Relaxed structures: Ta2WTiC4

In Ta2WTiC4, every Ti atom was replaced by V, Zr or Nb. Each began in the structure of Ta2WTiC4, and the atoms and the lattice relaxed within its symmetry.

Ta2WTiC4 (Cmmm), relaxed in optB88-vdW (VASP):
{"group": "Cmmm", "cell": {"a": 6.261, "b": 8.839, "c": 3.129}, "sites": [["C", "4g", 0.249, 0.5, 0], ["C", "4j", 0, 0.2515, 0.5], ["Ta", "4e", 0.25, 0.25, 0], ["Ti", "2c", 0, 0.5, 0.5], ["W", "2d", 0, 0, 0.5]]}

Ta2WVC4 (Cmmm), unstable to distortion according to a learned potential, relaxed in PBEsol (our DFT code):
{"group": "Cmmm", "cell": {"a": 6.157, "b": 8.696, "c": 3.074}, "sites": [["C", "4g", 0.245, 0.5, 0], ["C", "4j", 0, 0.253, 0.5], ["Ta", "4e", 0.25, 0.25, 0], ["V", "2c", 0, 0.5, 0.5], ["W", "2d", 0, 0, 0.5]]}

Ta2WZrC4 (Cmmm), relaxed in r2SCAN (our DFT code):
{"group": "Cmmm", "cell": {"a": 6.347, "b": 8.97, "c": 3.174}, "sites": [["C", "4g", 0.2392, 0, 0], ["C", "4j", 0, 0.245, 0.5], ["Ta", "4e", 0.25, 0.25, 0], ["W", "2d", 0, 0, 0.5], ["Zr", "2c", 0, 0.5, 0.5]]}

Ta2WZrC4 (Cmmm), relaxed in PBEsol (our DFT code):
{"group": "Cmmm", "cell": {"a": 6.309, "b": 8.919, "c": 3.156}, "sites": [["C", "4g", 0.2392, 0, 0], ["C", "4j", 0, 0.245, 0.5], ["Ta", "4e", 0.25, 0.25, 0], ["W", "2d", 0, 0, 0.5], ["Zr", "2c", 0, 0.5, 0.5]]}

Ta2WNbC4 (Cmmm), unstable to distortion according to a learned potential, relaxed in PBEsol (our DFT code):
{"group": "Cmmm", "cell": {"a": 6.243, "b": 8.84, "c": 3.122}, "sites": [["C", "4g", 0.2451, 0, 0], ["C", "4j", 0, 0.248, 0.5], ["Nb", "2c", 0, 0.5, 0.5], ["Ta", "4e", 0.25, 0.25, 0], ["W", "2d", 0, 0, 0.5]]}

Ta2WNbC4 (Cmmm), unstable to distortion according to a learned potential, relaxed in optB88-vdW (VASP):
{"group": "Cmmm", "cell": {"a": 6.304, "b": 8.93, "c": 3.152}, "sites": [["C", "4g", 0.2455, 0, 0], ["C", "4j", 0, 0.2483, 0.5], ["Nb", "2c", 0, 0.5, 0.5], ["Ta", "4e", 0.25, 0.25, 0], ["W", "2d", 0, 0, 0.5]]}

Ta2WZrC4 (Cmmm), held on the lattice of Ta2WTiC4, relaxed in r2SCAN (our DFT code):
{"group": "Cmmm", "cell": {"a": 6.235, "b": 8.799, "c": 3.114}, "sites": [["C", "4g", 0.2397, 0, 0], ["C", "4j", 0, 0.2452, 0.5], ["Ta", "4e", 0.25, 0.25, 0], ["W", "2d", 0, 0, 0.5], ["Zr", "2c", 0, 0.5, 0.5]]}

Ta2WZrC4 (Cmmm), held on the lattice of Ta2WTiC4, relaxed in PBEsol (our DFT code):
{"group": "Cmmm", "cell": {"a": 6.199, "b": 8.752, "c": 3.098}, "sites": [["C", "4g", 0.2398, 0, 0], ["C", "4j", 0, 0.2453, 0.5], ["Ta", "4e", 0.25, 0.25, 0], ["W", "2d", 0, 0, 0.5], ["Zr", "2c", 0, 0.5, 0.5]]}
